Crystal record: Ca3Bi3As2PS3 (Cm)

Ca3Bi3As2PS3 was derived from CaYAsS (R3m) by replacing 33.3% of the As by P in an ordered pattern, then replacing Y by Bi.

Method
The geometry is from HSE06 (our DFT code, 420 eV cutoff) under symmetry constraints. Values from r2SCAN (our DFT code) and the machine-learned potential PET-MAD-S 1.6 follow a separate relaxation.

Computing times, on virtual CPUs of a shared AMD EPYC server
Method | k-points | One run
HSE06 (our DFT code) | 4×4×4 | 90 s on 4 CPUs
r2SCAN (our DFT code) | 4×4×4 | 1.7 min on 1 CPU
r2SCAN+D3(BJ) (our DFT code) | 4×4×4 | 52 s on 1 CPU
TM (VASP) | 4×4×4 | not given
ωB97X (VASP) | 2×2×2 | not given
PET-MAD-S 1.6 | n/a | under 1 s on 1 CPU
One run is the wall time to compute the 12-atom cell from scratch, at fixed geometry with those k-points, plus any analysis of its bands, orbitals and charges, which differs between methods.

Spin-orbit coupling is left out of the properties listed below, though the crystal holds Bi. The formation energy's elemental references include orthorhombic P and the S8 molecule.

Structure
The crystal is monoclinic (Cm). Its primitive cell in extended XYZ format, in Å:
12
Lattice="-0.0002 7.1386 0.0001 6.1821 -3.5694 0.0001 -2.0609 -1.1898 -6.918" pbc="T T T"
S 4.129 -0.006 -5.334
S 2.059 3.579 -5.334
S -0.008 -0.004 -5.335
Ca 4.099 2.367 -6.784
Ca 2.06 -1.165 -6.777
Ca 0.021 2.367 -6.777
P 4.121 2.379 -1.85
As 2.061 -1.19 -1.812
As 0 2.38 -1.812
Bi 4.122 -2.42 -3.337
Bi 2.097 1.21 -3.327
Bi -0.035 4.78 -3.337

Stability
At 0 K, PET-MAD-S 1.6 finds no imaginary vibration at the zone centre.

Properties
Band gap (eV): HSE06 gives 1.46, r2SCAN gives 1.28
Formation energy (eV/atom): HSE06 gives −0.978, r2SCAN gives −1.068, PET-MAD-S 1.6 gives −1.068
Volume per atom (Å³): HSE06 gives 25.44, r2SCAN gives 25.55, PET-MAD-S 1.6 gives 25.76
Bulk modulus (GPa): PET-MAD-S 1.6 gives 49

ωB97X typically makes a semiconductor's gap 4.2 eV too wide. The hybrid ωB97X in the program VASP disagrees on the band gap, giving 5.31 eV.